Computed properties of ZnCdHg4S2Te4 (P3m1)

ZnCdHg4S2Te4 was modelled from CdHg2STe2 (P3m1; itself made from HgTe by substitution) by making a 1 + 1 superlattice of Cd and Zn (0001) planes (on the ordered crystal's own axes).

How was it computed?
PBE: plane-wave DFT (GPAW), gave the structure
PET-MAD-S 1.6: machine-learned potential, relaxed for itself
LDA: plane-wave DFT (Quantum ESPRESSO), relaxed for itself

Computing times, on virtual CPUs of a shared server
Method | k-points | One run
PBE (GPAW) | 7×7×1 | 3.8 min on 8 CPUs
LDA (Quantum ESPRESSO) | 7×7×1 | not given
SCAN (VASP) | 7×7×1 | not given
HSE06 (VASP) | 4×4×1 | not given
PET-MAD-S 1.6 | n/a | under 1 s on 1 CPU
One run is the wall time to compute the 12-atom cell from scratch, at fixed geometry with those k-points, plus any analysis of its bands, orbitals and charges, which differs between methods.

A machine-learned potential finds that this structure, once disturbed, distorts and gains at least 28 meV per atom. The formation energy's elemental references include the S8 molecule.

Where are the atoms?
The crystal is trigonal (P3m1). Its primitive cell in extended XYZ format, in Å:
12
Lattice="4.4804 0 0 -2.2402 3.8801 0 0 0 22.0995" pbc="T T T"
S 0 0 8.093
S 0 0 19.326
Zn 2.24 1.293 7.556
Cd 2.24 1.293 18.648
Te 2.24 1.293 4.9
Te 2.24 1.293 15.79
Te 0 2.587 0.95
Te 0 2.587 11.825
Hg 0 0 10.681
Hg 0 0 21.919
Hg 0 2.587 3.78
Hg 0 2.587 14.654

Zn has 3 S at 2.64 and 1 Te at 2.66 Å; Cd has 3 S at 2.67 and 1 Te at 2.86 Å.

What does the calculation predict?
Property | Method and value
Formation energy (eV/atom) | PBE gives −0.261, PET-MAD-S 1.6 gives −0.322
Volume per atom (Å³) | PBE gives 32.02, PET-MAD-S 1.6 gives 31.05, LDA gives 29.38
Bulk modulus (GPa) | PET-MAD-S 1.6 gives 44

It has no band gap in PBE.

What is known of its stability?
At 0 K, PET-MAD-S 1.6 finds a vibration that is very soft or unstable.